Computed properties of K2LaNdO4 (I-4m2)

K2LaNdO4 was built from Na2LaNdO4 (I-4m2; itself made from NaNdO2 by substitution) by replacing Na by K.

VASP relaxed the cell in PBEsol, with PBE PAW potentials (O, K_sv, La, Nd), a 520 eV cutoff, Gaussian smearing of 0.1 eV. A copy was also relaxed with the machine-learned potential MACE-MPA-0.

Computing times, on virtual CPUs of a shared server
Method | k-points | One run
PBEsol (VASP) | 8×8×8 | 3.6 min on 12 CPUs
MACE-MPA-0 | n/a | under 1 s on 1 CPU
One run is the wall time to compute the 8-atom cell from scratch, at fixed geometry with those k-points, plus any analysis of its bands, orbitals and charges, which differs between methods.

A machine-learned potential finds that this structure, once disturbed, distorts and gains at least 30 meV per atom. PBEsol: Without U the 4f levels lie too near the Fermi level. The spins were started parallel, and another order may lie lower.

The crystal is tetragonal (I-4m2). Its primitive cell in fractional coordinates:
a, b, c = 5.037, 5.037, 6.494 Å; α, β, γ = 112.82°, 67.18°, 90°
O 0.2159 0.7841 0.5681
O 0.4594 0.0406 0.0812
O 0.7841 0.2159 0.4319
O 0.0406 0.4594 0.9188
K 0.75 0.75 0.5
K 0.5 0.5 0
La 0 0 0
Nd 0.25 0.25 0.5

K has 4 O at 2.55 to 2.56 Å; La has 6 O at 2.35 to 2.56 Å; Nd has 6 O at 2.27 to 2.55 Å.

Property | Method and value
Band gap (eV) | PBEsol gives 0.32
Formation energy (eV/atom) | PBEsol gives −2.587, MACE-MPA-0 gives −2.672
Spin moment per atom (μB) | PBEsol gives 0.38
Volume per atom (Å³) | PBEsol gives 17.22, MACE-MPA-0 gives 18.00

In PBEsol the valence edge is mainly Nd f; the conduction edge is mainly Nd f.

At 0 K, MACE-MPA-0 finds it unstable, with imaginary vibration at the zone centre (down to 115i cm⁻¹).